Crystal record: WTi2ZrC4 (R3m)

WTi2ZrC4 was modelled from WTi2VC4 (R3m; itself made from WTi3C4 by substitution) by replacing V by Zr.

How was it computed?
Our DFT code relaxed the cell in r2SCAN, with our DFT code's soft PAW datasets, plane waves to 500 eV, Gaussian smearing of 0.1 eV. A copy was also relaxed with PBEsol (our DFT code).

Computing times, on virtual CPUs of a shared AMD EPYC server
Method | k-points | One run
r2SCAN (our DFT code) | 13×13×13 | 2.5 min on 1 CPU
r2SCAN (VASP) | 13×13×13 | not given
PBEsol (our DFT code) | 13×13×13 | 70 s on 1 CPU
HSE06 (our DFT code) | 11×11×11 | 68 s on 12 CPUs
One run is the wall time to compute the 8-atom cell from scratch, at fixed geometry with those k-points, plus any analysis of its bands, orbitals and charges, which differs between methods.

The formation energy's elemental references include diamond-cubic C. The resistivity is only the part that phonons cause in a perfect, ordered crystal, by the Boltzmann equation with harmonic phonons and no thermal expansion. In tests, half of 74 compounds measured 1.1 to 2 times r2SCAN's value, or 1.2 to 2.1 times PBEsol's, in part from their defects. A quarter measured more, carbides often several times as much, and a few about a third less than was computed. Spin-orbit coupling is left out, and can matter with W: in tests with Ta, W, Re, Ir and Pt, leaving it out put the resistivity 4 to 36% low. The mean over directions is the inverse of the mean conductivity, and is near a polycrystal's value.

Where are the atoms?
The crystal is trigonal (R3m). Its primitive cell in JSON:
{"lattice_angstrom": [[1.5652, 2.711, 0.0], [-1.5652, 2.711, 0.0], [0.0, -1.8073, 10.2389]], "species": ["C", "C", "C", "C", "Ti", "Ti", "Zr", "W"], "fractional": [[0.8764, 0.8764, 0.6291], [0.6238, 0.6238, 0.8715], [0.3702, 0.3702, 0.1107], [0.1291, 0.1291, 0.3872], [0.503, 0.503, 0.5089], [0.2497, 0.2497, 0.7491], [0.7508, 0.7508, 0.2524], [0.9971, 0.9971, 0.9913]]}

What is known of its stability?
At 0 K, PBEsol finds no imaginary vibration in a supercell of 1000 atoms.

What does the calculation predict?
Formation energy (eV/atom): r2SCAN gives −0.773, PBEsol gives −0.694
Volume per atom (Å³): r2SCAN gives 10.86, PBEsol gives 10.63
Resistivity from phonons at 300 K (mean over directions), in μΩ cm: PBEsol gives 38.5
Bulk modulus (GPa): PBEsol gives 286

It has no band gap in r2SCAN, and the states at the Fermi level are mainly C p, Ti d and W d. It has none in HSE06 either.